Relaxed structures: K4NaLiB2P4

Hydrostatic pressure was applied to K4NaLiB2P4. The atoms and the lattice relaxed at each pressure.

K4NaLiB2P4 (Cm), relaxed in r2SCAN (VASP):
{"group": "Cm", "cell": {"a": 12.172, "b": 4.917, "c": 11.99, "beta": 120.29}, "sites": [["B", "2a", 0.0026, 0.5, 0.4936], ["B", "2a", 0.496, 0.5, 0.0071], ["K", "2a", 0.0876, 0, 0.402], ["K", "2a", 0.1652, 0.5, 0.1751], ["K", "2a", 0.3358, 0, 0.8287], ["K", "2a", 0.4197, 0.5, 0.593], ["Li", "2a", 0.3313, 0, 0.1282], ["Na", "2a", 0.1611, 0.5, 0.8689], ["P", "2a", 0.0838, 0, 0.9262], ["P", "2a", 0.1585, 0.5, 0.6289], ["P", "2a", 0.3475, 0, 0.3578], ["P", "2a", 0.411, 0.5, 0.0905]]}

K4NaLiB2P4 (Cm), relaxed in LDA (VASP):
{"group": "Cm", "cell": {"a": 11.817, "b": 4.791, "c": 11.706, "beta": 120.28}, "sites": [["B", "2a", 0.0097, 0, 0.5064], ["B", "2a", 0.4868, 0.5, 0.9924], ["K", "2a", 0.0062, 0.5, 0.1696], ["K", "2a", 0.1858, 0.5, 0.5961], ["K", "2a", 0.3285, 0, 0.4078], ["K", "2a", 0.491, 0, 0.8272], ["Li", "2a", 0.2026, 0, 0.8716], ["Na", "2a", 0.2938, 0.5, 0.1336], ["P", "2a", 0.0341, 0, 0.3694], ["P", "2a", 0.1597, 0, 0.0767], ["P", "2a", 0.314, 0.5, 0.9048], ["P", "2a", 0.4877, 0.5, 0.6444]]}

K4NaLiB2P4 (Cm), relaxed in PBEsol+D3 (SIESTA):
{"group": "Cm", "cell": {"a": 11.938, "b": 4.865, "c": 11.813, "beta": 120.33}, "sites": [["B", "2a", 0.01, 0, 0.5065], ["B", "2a", 0.4864, 0.5, 0.9923], ["K", "2a", 0.0071, 0.5, 0.1707], ["K", "2a", 0.1861, 0.5, 0.595], ["K", "2a", 0.3284, 0, 0.4093], ["K", "2a", 0.4898, 0, 0.8259], ["Li", "2a", 0.2032, 0, 0.8718], ["Na", "2a", 0.294, 0.5, 0.1333], ["P", "2a", 0.0352, 0, 0.3689], ["P", "2a", 0.1606, 0, 0.0781], ["P", "2a", 0.3124, 0.5, 0.9032], ["P", "2a", 0.487, 0.5, 0.6451]]}

K4NaLiB2P4 (Cm), at 1 GPa, relaxed in r2SCAN (VASP):
{"group": "Cm", "cell": {"a": 11.975, "b": 4.856, "c": 11.836, "beta": 120.09}, "sites": [["B", "2a", 0.0028, 0.5, 0.4936], ["B", "2a", 0.4953, 0.5, 0.0071], ["K", "2a", 0.0895, 0, 0.4031], ["K", "2a", 0.1642, 0.5, 0.1751], ["K", "2a", 0.3356, 0, 0.8287], ["K", "2a", 0.4196, 0.5, 0.5931], ["Li", "2a", 0.3325, 0, 0.1277], ["Na", "2a", 0.1603, 0.5, 0.8681], ["P", "2a", 0.0833, 0, 0.9242], ["P", "2a", 0.1607, 0.5, 0.6295], ["P", "2a", 0.346, 0, 0.3569], ["P", "2a", 0.4102, 0.5, 0.0927]]}

K4NaLiB2P4 (Cm), at 1 GPa, relaxed in PBEsol (GPAW):
{"group": "Cm", "cell": {"a": 11.854, "b": 4.813, "c": 11.737, "beta": 120.3}, "sites": [["B", "2a", 0.0036, 0.5, 0.4935], ["B", "2a", 0.4941, 0.5, 0.0077], ["K", "2a", 0.0905, 0, 0.4043], ["K", "2a", 0.1626, 0.5, 0.1743], ["K", "2a", 0.3374, 0, 0.8292], ["K", "2a", 0.4206, 0.5, 0.5919], ["Li", "2a", 0.3308, 0, 0.1282], ["Na", "2a", 0.1601, 0.5, 0.8659], ["P", "2a", 0.0824, 0, 0.9227], ["P", "2a", 0.1655, 0.5, 0.63], ["P", "2a", 0.343, 0, 0.3561], ["P", "2a", 0.4093, 0.5, 0.096]]}

K4NaLiB2P4 (Cm), at 1 GPa, relaxed in LDA (VASP):
{"group": "Cm", "cell": {"a": 11.634, "b": 4.743, "c": 11.578, "beta": 120.15}, "sites": [["B", "2a", 0.0038, 0.5, 0.4934], ["B", "2a", 0.4937, 0.5, 0.0076], ["K", "2a", 0.0911, 0, 0.4047], ["K", "2a", 0.162, 0.5, 0.1731], ["K", "2a", 0.3369, 0, 0.8309], ["K", "2a", 0.4216, 0.5, 0.5923], ["Li", "2a", 0.3305, 0, 0.128], ["Na", "2a", 0.1602, 0.5, 0.8654], ["P", "2a", 0.0827, 0, 0.9215], ["P", "2a", 0.1671, 0.5, 0.631], ["P", "2a", 0.342, 0, 0.3548], ["P", "2a", 0.4085, 0.5, 0.0972]]}

K4NaLiB2P4 (Cm), at 2 GPa, relaxed in r2SCAN (VASP):
{"group": "Cm", "cell": {"a": 11.803, "b": 4.811, "c": 11.694, "beta": 119.91}, "sites": [["B", "2a", 0.0038, 0.5, 0.4936], ["B", "2a", 0.4946, 0.5, 0.0072], ["K", "2a", 0.0912, 0, 0.4037], ["K", "2a", 0.1623, 0.5, 0.1758], ["K", "2a", 0.3363, 0, 0.8295], ["K", "2a", 0.421, 0.5, 0.5933], ["Li", "2a", 0.3302, 0, 0.1273], ["Na", "2a", 0.1595, 0.5, 0.8661], ["P", "2a", 0.0832, 0, 0.9228], ["P", "2a", 0.1638, 0.5, 0.6297], ["P", "2a", 0.3452, 0, 0.3567], ["P", "2a", 0.4089, 0.5, 0.0943]]}

K4NaLiB2P4 (Cm), at 2 GPa, relaxed in PBEsol (GPAW):
{"group": "Cm", "cell": {"a": 11.675, "b": 4.766, "c": 11.608, "beta": 120.13}, "sites": [["B", "2a", 0.0041, 0.5, 0.4934], ["B", "2a", 0.4934, 0.5, 0.0078], ["K", "2a", 0.0919, 0, 0.4052], ["K", "2a", 0.1608, 0.5, 0.1746], ["K", "2a", 0.3377, 0, 0.8295], ["K", "2a", 0.4216, 0.5, 0.592], ["Li", "2a", 0.3297, 0, 0.1276], ["Na", "2a", 0.1604, 0.5, 0.8654], ["P", "2a", 0.0819, 0, 0.9209], ["P", "2a", 0.1678, 0.5, 0.6305], ["P", "2a", 0.3419, 0, 0.3551], ["P", "2a", 0.4086, 0.5, 0.0981]]}

K4NaLiB2P4 (Cm), at 2 GPa, relaxed in LDA (VASP):
{"group": "Cm", "cell": {"a": 11.477, "b": 4.701, "c": 11.463, "beta": 119.98}, "sites": [["B", "2a", 0.0043, 0.5, 0.4932], ["B", "2a", 0.4931, 0.5, 0.0078], ["K", "2a", 0.0924, 0, 0.4055], ["K", "2a", 0.1602, 0.5, 0.1735], ["K", "2a", 0.3372, 0, 0.8312], ["K", "2a", 0.4226, 0.5, 0.5924], ["Li", "2a", 0.3293, 0, 0.1271], ["Na", "2a", 0.1604, 0.5, 0.865], ["P", "2a", 0.0824, 0, 0.9201], ["P", "2a", 0.1691, 0.5, 0.6314], ["P", "2a", 0.3412, 0, 0.3538], ["P", "2a", 0.4078, 0.5, 0.099]]}

K4NaLiB2P4 (Cm), at 3 GPa, relaxed in r2SCAN (VASP):
{"group": "Cm", "cell": {"a": 11.641, "b": 4.768, "c": 11.583, "beta": 119.66}, "sites": [["B", "2a", 0.006, 0, 0.9929], ["B", "2a", 0.4962, 0, 0.5069], ["K", "2a", 0.0783, 0, 0.4067], ["K", "2a", 0.1629, 0.5, 0.1713], ["K", "2a", 0.34, 0, 0.8241], ["K", "2a", 0.408, 0.5, 0.5957], ["Li", "2a", 0.1713, 0.5, 0.8726], ["Na", "2a", 0.3378, 0, 0.1329], ["P", "2a", 0.0912, 0, 0.9034], ["P", "2a", 0.1561, 0.5, 0.6442], ["P", "2a", 0.335, 0, 0.3703], ["P", "2a", 0.4173, 0.5, 0.0791]]}

K4NaLiB2P4 (Cm), at 3 GPa, relaxed in PBEsol (GPAW):
{"group": "Cm", "cell": {"a": 11.523, "b": 4.726, "c": 11.496, "beta": 119.98}, "sites": [["B", "2a", 0.0047, 0.5, 0.4932], ["B", "2a", 0.4928, 0.5, 0.0079], ["K", "2a", 0.0932, 0, 0.406], ["K", "2a", 0.1591, 0.5, 0.175], ["K", "2a", 0.3379, 0, 0.83], ["K", "2a", 0.4226, 0.5, 0.5919], ["Li", "2a", 0.3285, 0, 0.1268], ["Na", "2a", 0.1605, 0.5, 0.8649], ["P", "2a", 0.0815, 0, 0.9195], ["P", "2a", 0.1699, 0.5, 0.631], ["P", "2a", 0.3412, 0, 0.3542], ["P", "2a", 0.4079, 0.5, 0.0998]]}

K4NaLiB2P4 (Cm), at 3 GPa, relaxed in LDA (VASP):
{"group": "Cm", "cell": {"a": 11.343, "b": 4.665, "c": 11.362, "beta": 119.83}, "sites": [["B", "2a", 0.0075, 0, 0.9922], ["B", "2a", 0.4952, 0, 0.507], ["K", "2a", 0.0764, 0, 0.4078], ["K", "2a", 0.1624, 0.5, 0.1688], ["K", "2a", 0.3417, 0, 0.8264], ["K", "2a", 0.4067, 0.5, 0.594], ["Li", "2a", 0.1714, 0.5, 0.8726], ["Na", "2a", 0.339, 0, 0.1354], ["P", "2a", 0.0929, 0, 0.8994], ["P", "2a", 0.1596, 0.5, 0.6469], ["P", "2a", 0.3291, 0, 0.3684], ["P", "2a", 0.4179, 0.5, 0.0812]]}

K4NaLiB2P4 (Cm), at 3 GPa, relaxed in PBEsol+D3 (SIESTA):
{"group": "Cm", "cell": {"a": 11.381, "b": 4.732, "c": 11.44, "beta": 119.67}, "sites": [["B", "2a", 0.0082, 0, 0.9923], ["B", "2a", 0.4953, 0, 0.5076], ["K", "2a", 0.0772, 0, 0.4094], ["K", "2a", 0.1619, 0.5, 0.1707], ["K", "2a", 0.3433, 0, 0.8248], ["K", "2a", 0.405, 0.5, 0.5919], ["Li", "2a", 0.1722, 0.5, 0.8739], ["Na", "2a", 0.3363, 0, 0.1329], ["P", "2a", 0.0922, 0, 0.896], ["P", "2a", 0.1611, 0.5, 0.6489], ["P", "2a", 0.3279, 0, 0.3672], ["P", "2a", 0.4195, 0.5, 0.0843]]}
